Relaxed structures: PtS

In PtS, one S atom in 16 was replaced by Ge or I. All runs used one cell of 32 atoms, in which the atoms and the lattice relaxed.

PtS (P42/m), relaxed in r2SCAN+rVV10+SOC:
{"group": "P4_2/m", "cell": {"a": 6.422, "c": 6.6}, "sites": [["Pt", "2c", 0, 0.5, 0], ["Pt", "2e", 0, 0, 0.25], ["Pt", "4j", 0.2561, 0.5284, 0.5], ["S", "8k", 0.1942, 0.307, 0.2271]]}

Ge substituting for S in PtS (P42/m), 1 in 16, relaxed in r2SCAN:
32
Lattice="-6.3446 6.4129 0.0742 -6.4851 -6.5527 -0.0277 6.3911 0.1224 6.6545" pbc="T T T"
Pt -9.384 -1.752 0.035
Pt -3.396 1.59 0.037
Pt -6.416 3.149 0.055
S -7.559 -2.098 1.491
S -1.331 -2.05 1.491
S -5.165 1.933 1.554
Pt -6.42 -0.055 1.709
Pt -0.039 -0.045 1.682
Ge -5.184 -4.669 1.809
S -8.439 1.237 1.827
S -4.359 5.183 1.838
S -4.445 -1.293 1.888
S -1.95 1.254 1.857
Pt -3.328 -6.463 3.244
Pt -1.752 -3.434 3.314
Pt -1.585 3.068 3.346
Pt -4.727 3.403 3.321
Pt -3.204 0.008 3.37
Pt -4.788 -3.058 3.458
S -2.108 -5.211 4.81
S 1.939 -1.198 4.776
S -4.446 -1.191 4.93
S -1.989 1.291 4.861
Pt -6.454 0.003 5.04
Pt -0.028 0.02 4.996
S -1.278 -1.992 5.142
S -5.189 1.969 5.072
S 1.213 2.032 5.215
S -1.226 4.538 5.189
Pt 0.16 -3.196 6.545
Pt 3.315 -1.582 6.637
Pt -3.529 1.851 6.623

Ge substituting for S in PtS (P42/m), 1 in 16, relaxed in PBEsol:
32
Lattice="-6.2811 6.3607 0.0845 -6.4292 -6.5082 -0.0328 6.3287 0.1341 6.6088" pbc="T T T"
Pt -9.305 -1.757 0.035
Pt -3.355 1.574 0.042
Pt -6.365 3.118 0.063
S -7.484 -2.083 1.475
S -1.333 -2.025 1.475
S -5.112 1.909 1.549
Pt -6.365 -0.052 1.707
Pt -0.048 -0.058 1.66
Ge -5.115 -4.657 1.808
S -8.35 1.241 1.822
S -1.924 1.256 1.85
S -4.32 5.133 1.829
S -4.41 -1.289 1.883
Pt -3.308 -6.408 3.21
Pt -1.746 -3.388 3.295
Pt -1.565 3.064 3.327
Pt -4.677 3.362 3.302
Pt -4.743 -3.033 3.448
Pt -3.175 0.014 3.351
S 1.908 -1.194 4.73
S -2.097 -5.159 4.771
S -1.969 1.298 4.829
S -4.414 -1.184 4.897
Pt -6.401 0.005 5.016
Pt -0.036 0.023 4.956
S -5.131 1.944 5.045
S -1.271 -1.97 5.108
S 1.197 2.016 5.188
S -1.23 4.518 5.159
Pt 0.172 -3.157 6.506
Pt 3.254 -1.566 6.588
Pt -3.463 1.854 6.585

Ge substituting for S in PtS (P42/m), 1 in 16, relaxed in r2SCAN+rVV10+SOC:
32
Lattice="-6.315 6.3838 0.0737 -6.4583 -6.5264 -0.029 6.3638 0.1241 6.6366" pbc="T T T"
Pt -9.345 -1.756 0.033
Pt -3.377 1.584 0.037
Pt -6.389 3.134 0.054
S -7.526 -2.092 1.486
S -1.328 -2.037 1.488
S -5.14 1.922 1.551
Pt -6.394 -0.054 1.704
Pt -0.041 -0.05 1.672
Ge -5.162 -4.65 1.801
S -8.4 1.234 1.819
S -1.941 1.252 1.85
S -4.339 5.156 1.829
S -4.427 -1.289 1.882
Pt -3.314 -6.437 3.233
Pt -1.746 -3.414 3.306
Pt -1.58 3.059 3.339
Pt -4.703 3.383 3.311
Pt -4.764 -3.044 3.449
Pt -3.19 0.009 3.362
S -2.099 -5.186 4.796
S 1.929 -1.196 4.761
S -4.428 -1.192 4.918
S -1.98 1.289 4.852
Pt -6.426 -0.001 5.027
Pt -0.029 0.019 4.982
S -1.271 -1.984 5.126
S -5.161 1.954 5.054
S 1.21 2.023 5.198
S -1.224 4.52 5.172
Pt 0.168 -3.181 6.534
Pt 3.293 -1.575 6.619
Pt -3.498 1.851 6.607

Ge substituting for S in PtS (P42/m), 1 in 16, relaxed in HSE06:
32
Lattice="-6.3142 6.3929 0.0671 -6.4601 -6.5382 -0.0303 6.3685 0.1227 6.6492" pbc="T T T"
Pt -9.331 -1.748 0.031
Pt -3.388 1.584 0.034
Pt -6.389 3.135 0.049
S -7.517 -2.101 1.482
S -1.327 -2.047 1.484
S -5.143 1.927 1.544
Pt -6.393 -0.057 1.702
Pt -0.039 -0.051 1.688
Ge -5.173 -4.654 1.824
S -8.413 1.235 1.819
S -4.332 5.171 1.836
S -4.426 -1.29 1.887
S -1.942 1.253 1.856
Pt -3.313 -6.449 3.241
Pt -1.741 -3.433 3.305
Pt -1.569 3.05 3.34
Pt -4.705 3.399 3.307
Pt -3.187 0.008 3.362
Pt -4.771 -3.037 3.462
S -2.099 -5.2 4.796
S 1.937 -1.199 4.766
S -1.982 1.286 4.848
S -4.415 -1.186 4.922
Pt -6.422 -0.003 5.022
Pt -0.023 0.018 4.986
S -5.165 1.958 5.046
S -1.259 -1.995 5.139
S 1.213 2.022 5.208
S -1.214 4.523 5.182
Pt 0.174 -3.196 6.531
Pt 3.31 -1.577 6.631
Pt -3.52 1.83 6.598

I substituting for S in PtS (P42/m), 1 in 16, relaxed in r2SCAN:
32
Lattice="-6.504 6.5479 0.0046 -6.4915 -6.5354 -0.0136 6.5024 0.0032 6.6715" pbc="T T T"
Pt -3.069 -1.7 -0.002
Pt -9.545 -1.625 -0.006
Pt -3.462 1.662 0.011
Pt -6.522 3.251 0.014
S -1.325 -2.112 1.502
S -7.751 -1.978 1.476
S -5.248 2.017 1.517
I -5.209 -4.557 1.61
Pt -0.099 -0.175 1.698
Pt -6.48 0.013 1.665
S -4.489 -1.213 1.848
S -8.462 1.234 1.8
S -2.011 1.241 1.797
S -4.506 5.229 1.824
Pt -1.692 -3.512 3.318
Pt -3.237 0.055 3.34
Pt -1.641 3.078 3.298
Pt -4.821 3.46 3.321
Pt -3.251 6.516 3.329
Pt -4.786 -2.909 3.49
S -2.016 -5.294 4.843
S 2.007 -1.271 4.838
S -1.929 1.289 4.785
S -4.486 -1.131 4.917
Pt -6.507 0.043 5.027
Pt 0.025 0.017 4.956
S -1.289 -1.966 5.085
S -5.243 2.05 5.126
S 1.277 2.05 5.199
S -1.257 4.532 5.157
Pt -0.041 -3.191 6.581
Pt -3.333 1.684 6.571

I substituting for S in PtS (P42/m), 1 in 16, relaxed in PBEsol:
32
Lattice="-6.4462 6.493 0.0033 -6.4333 -6.4801 -0.0135 6.445 0.0022 6.6284" pbc="T T T"
Pt -3.064 -1.696 -0.002
Pt -9.473 -1.608 -0.007
Pt -3.414 1.651 0.009
Pt -6.468 3.22 0.013
S -1.327 -2.094 1.489
S -7.688 -1.952 1.463
S -5.193 1.992 1.503
I -5.154 -4.527 1.597
Pt -0.101 -0.178 1.694
Pt -6.421 0.012 1.658
S -4.454 -1.213 1.84
S -8.382 1.234 1.794
S -1.983 1.243 1.787
S -4.474 5.176 1.815
Pt -1.687 -3.467 3.301
Pt -3.208 0.056 3.317
Pt -1.628 3.072 3.273
Pt -4.767 3.411 3.298
Pt -3.223 6.461 3.305
Pt -4.735 -2.9 3.471
S -1.901 1.289 4.744
S -1.993 -5.242 4.809
S 1.983 -1.274 4.8
S -4.451 -1.122 4.882
Pt 0.029 0.014 4.911
Pt -6.451 0.044 4.997
S -1.287 -1.939 5.051
S -5.185 2.026 5.1
S -1.255 4.5 5.126
S 1.273 2.022 5.167
Pt -0.04 -3.161 6.536
Pt -3.281 1.676 6.528

I substituting for S in PtS (P42/m), 1 in 16, relaxed in r2SCAN+rVV10+SOC:
32
Lattice="-6.4753 6.519 0.0042 -6.4613 -6.505 -0.0136 6.4731 0.0022 6.6536" pbc="T T T"
Pt -3.062 -1.697 -0.002
Pt -9.505 -1.617 -0.006
Pt -3.441 1.658 0.011
Pt -6.494 3.236 0.013
S -1.324 -2.104 1.5
S -7.718 -1.966 1.473
S -5.222 2.007 1.514
I -5.182 -4.538 1.607
Pt -0.099 -0.176 1.693
Pt -6.45 0.013 1.661
S -4.47 -1.21 1.841
S -8.423 1.232 1.794
S -1.999 1.241 1.789
S -4.489 5.202 1.817
Pt -1.687 -3.494 3.312
Pt -3.222 0.056 3.33
Pt -1.634 3.071 3.288
Pt -4.798 3.44 3.312
Pt -3.237 6.486 3.319
Pt -4.761 -2.898 3.481
S -2.005 -5.268 4.833
S 1.996 -1.27 4.826
S -1.917 1.287 4.772
S -4.467 -1.125 4.905
Pt 0.027 0.016 4.94
Pt -6.479 0.044 5.017
S -1.287 -1.955 5.068
S -5.216 2.04 5.113
S -1.255 4.513 5.141
S 1.275 2.038 5.182
Pt -0.039 -3.176 6.564
Pt -3.312 1.68 6.554

I substituting for S in PtS (P42/m), 1 in 16, relaxed in HSE06:
32
Lattice="-6.4853 6.5269 0.0007 -6.4732 -6.5148 -0.0151 6.4867 0.0022 6.655" pbc="T T T"
Pt -3.058 -1.694 -0.003
Pt -9.514 -1.617 -0.011
Pt -3.454 1.655 0.008
Pt -6.503 3.24 0.011
S -1.322 -2.106 1.494
S -7.729 -1.972 1.468
S -5.232 2.011 1.51
I -5.199 -4.539 1.597
Pt -0.094 -0.172 1.69
Pt -6.463 0.012 1.662
S -4.476 -1.21 1.844
S -8.439 1.234 1.794
S -2.003 1.234 1.796
S -4.491 5.217 1.819
Pt -1.682 -3.508 3.309
Pt -3.228 0.05 3.33
Pt -1.632 3.059 3.289
Pt -4.81 3.458 3.31
Pt -3.239 6.498 3.316
Pt -4.774 -2.899 3.473
S -2.007 -5.279 4.824
S 2.004 -1.265 4.82
S -1.925 1.28 4.767
S -4.471 -1.13 4.897
Pt 0.028 0.019 4.943
Pt -6.486 0.041 5.007
S -1.28 -1.961 5.074
S -5.225 2.042 5.112
S -1.251 4.513 5.145
S 1.276 2.042 5.187
Pt -0.038 -3.181 6.566
Pt -3.327 1.676 6.554
